Relaxed structures: Na3LaO3

In Na3LaO3, every La atom was replaced by Sc, Y or Lu. Each began in the structure of Na3LaO3, and the atoms and the lattice relaxed within its symmetry.

Na3LaO3 (Pm-3m), relaxed in r2SCAN (VASP):
{"group": "Pm-3m", "cell": {"a": 4.857}, "sites": [["La", "1a", 0, 0, 0], ["Na", "3c", 0, 0.5, 0.5], ["O", "3d", 0, 0, 0.5]]}

Na3LaO3 (Pm-3m), relaxed in PBEsol (VASP):
{"group": "Pm-3m", "cell": {"a": 4.844}, "sites": [["La", "1a", 0, 0, 0], ["Na", "3c", 0, 0.5, 0.5], ["O", "3d", 0, 0, 0.5]]}

Na3LaO3 (Pm-3m), relaxed in LDA (GPAW):
{"group": "Pm-3m", "cell": {"a": 4.795}, "sites": [["La", "1a", 0, 0, 0], ["Na", "3c", 0, 0.5, 0.5], ["O", "3d", 0, 0, 0.5]]}

Na3LaO3 (Pm-3m), relaxed in OFR2 (VASP):
{"group": "Pm-3m", "cell": {"a": 4.84}, "sites": [["La", "1a", 0, 0, 0], ["Na", "3c", 0, 0.5, 0.5], ["O", "3d", 0, 0, 0.5]]}

Na3LaO3 (Pm-3m), relaxed in HSE06 (VASP):
{"group": "Pm-3m", "cell": {"a": 4.859}, "sites": [["La", "1a", 0, 0, 0], ["Na", "3c", 0, 0.5, 0.5], ["O", "3d", 0, 0, 0.5]]}

Na3LaO3 (Pm-3m), relaxed in r2SCAN0 (VASP):
{"group": "Pm-3m", "cell": {"a": 4.842}, "sites": [["La", "1a", 0, 0, 0], ["Na", "3c", 0, 0.5, 0.5], ["O", "3d", 0, 0, 0.5]]}

Na3ScO3 (Pm-3m), relaxed in PBEsol (VASP):
{"group": "Pm-3m", "cell": {"a": 4.46}, "sites": [["Na", "3c", 0, 0.5, 0.5], ["O", "3d", 0, 0, 0.5], ["Sc", "1a", 0, 0, 0]]}

Na3ScO3 (Pm-3m), relaxed in LDA (GPAW):
{"group": "Pm-3m", "cell": {"a": 4.395}, "sites": [["Na", "3c", 0, 0.5, 0.5], ["O", "3d", 0, 0, 0.5], ["Sc", "1a", 0, 0, 0]]}

Na3ScO3 (Pm-3m), relaxed in OFR2 (VASP):
{"group": "Pm-3m", "cell": {"a": 4.455}, "sites": [["Na", "3c", 0, 0.5, 0.5], ["O", "3d", 0, 0, 0.5], ["Sc", "1a", 0, 0, 0]]}

Na3ScO3 (Pm-3m), relaxed in HSE06 (VASP):
{"group": "Pm-3m", "cell": {"a": 4.466}, "sites": [["Na", "3c", 0, 0.5, 0.5], ["O", "3d", 0, 0, 0.5], ["Sc", "1a", 0, 0, 0]]}

Na3ScO3 (Pm-3m), relaxed in r2SCAN0 (VASP):
{"group": "Pm-3m", "cell": {"a": 4.441}, "sites": [["Na", "3c", 0, 0.5, 0.5], ["O", "3d", 0, 0, 0.5], ["Sc", "1a", 0, 0, 0]]}

Na3YO3 (Pm-3m), relaxed in PBEsol (VASP):
{"group": "Pm-3m", "cell": {"a": 4.637}, "sites": [["Na", "3c", 0, 0.5, 0.5], ["O", "3d", 0, 0, 0.5], ["Y", "1a", 0, 0, 0]]}

Na3YO3 (Pm-3m), relaxed in LDA (GPAW):
{"group": "Pm-3m", "cell": {"a": 4.574}, "sites": [["Na", "3c", 0, 0.5, 0.5], ["O", "3d", 0, 0, 0.5], ["Y", "1a", 0, 0, 0]]}

Na3YO3 (Pm-3m), relaxed in OFR2 (VASP):
{"group": "Pm-3m", "cell": {"a": 4.628}, "sites": [["Na", "3c", 0, 0.5, 0.5], ["O", "3d", 0, 0, 0.5], ["Y", "1a", 0, 0, 0]]}

Na3YO3 (Pm-3m), relaxed in HSE06 (VASP):
{"group": "Pm-3m", "cell": {"a": 4.643}, "sites": [["Na", "3c", 0, 0.5, 0.5], ["O", "3d", 0, 0, 0.5], ["Y", "1a", 0, 0, 0]]}

Na3YO3 (Pm-3m), relaxed in r2SCAN0 (VASP):
{"group": "Pm-3m", "cell": {"a": 4.619}, "sites": [["Na", "3c", 0, 0.5, 0.5], ["O", "3d", 0, 0, 0.5], ["Y", "1a", 0, 0, 0]]}

Na3LuO3 (Pm-3m), relaxed in PBEsol (VASP):
{"group": "Pm-3m", "cell": {"a": 4.582}, "sites": [["Lu", "1a", 0, 0, 0], ["Na", "3c", 0, 0.5, 0.5], ["O", "3d", 0, 0, 0.5]]}

Na3LuO3 (Pm-3m), relaxed in LDA (GPAW):
{"group": "Pm-3m", "cell": {"a": 4.52}, "sites": [["Lu", "1a", 0, 0, 0], ["Na", "3c", 0, 0.5, 0.5], ["O", "3d", 0, 0, 0.5]]}

Na3LuO3 (Pm-3m), relaxed in OFR2 (VASP):
{"group": "Pm-3m", "cell": {"a": 4.57}, "sites": [["Lu", "1a", 0, 0, 0], ["Na", "3c", 0, 0.5, 0.5], ["O", "3d", 0, 0, 0.5]]}

Na3LuO3 (Pm-3m), relaxed in HSE06 (VASP):
{"group": "Pm-3m", "cell": {"a": 4.599}, "sites": [["Lu", "1a", 0, 0, 0], ["Na", "3c", 0, 0.5, 0.5], ["O", "3d", 0, 0, 0.5]]}

Na3LuO3 (Pm-3m), relaxed in r2SCAN0 (VASP):
{"group": "Pm-3m", "cell": {"a": 4.571}, "sites": [["Lu", "1a", 0, 0, 0], ["Na", "3c", 0, 0.5, 0.5], ["O", "3d", 0, 0, 0.5]]}

Na3YO3 (Pm-3m), held on the lattice of Na3LaO3, relaxed in r2SCAN (VASP):
{"group": "Pm-3m", "cell": {"a": 4.857}, "sites": [["Na", "3c", 0, 0.5, 0.5], ["O", "3d", 0, 0, 0.5], ["Y", "1a", 0, 0, 0]]}

Na3YO3 (Pm-3m), held on the lattice of Na3LaO3, relaxed in PBEsol (VASP):
{"group": "Pm-3m", "cell": {"a": 4.844}, "sites": [["Na", "3c", 0, 0.5, 0.5], ["O", "3d", 0, 0, 0.5], ["Y", "1a", 0, 0, 0]]}

Na3YO3 (Pm-3m), held on the lattice of Na3LaO3, relaxed in LDA (GPAW):
{"group": "Pm-3m", "cell": {"a": 4.795}, "sites": [["Na", "3c", 0, 0.5, 0.5], ["O", "3d", 0, 0, 0.5], ["Y", "1a", 0, 0, 0]]}

Na3YO3 (Pm-3m), held on the lattice of Na3LaO3, relaxed in OFR2 (VASP):
{"group": "Pm-3m", "cell": {"a": 4.841}, "sites": [["Na", "3c", 0, 0.5, 0.5], ["O", "3d", 0, 0, 0.5], ["Y", "1a", 0, 0, 0]]}

Na3YO3 (Pm-3m), held on the lattice of Na3LaO3, relaxed in HSE06 (VASP):
{"group": "Pm-3m", "cell": {"a": 4.858}, "sites": [["Na", "3c", 0, 0.5, 0.5], ["O", "3d", 0, 0, 0.5], ["Y", "1a", 0, 0, 0]]}

Na3YO3 (Pm-3m), held on the lattice of Na3LaO3, relaxed in r2SCAN0 (VASP):
{"group": "Pm-3m", "cell": {"a": 4.842}, "sites": [["Na", "3c", 0, 0.5, 0.5], ["O", "3d", 0, 0, 0.5], ["Y", "1a", 0, 0, 0]]}
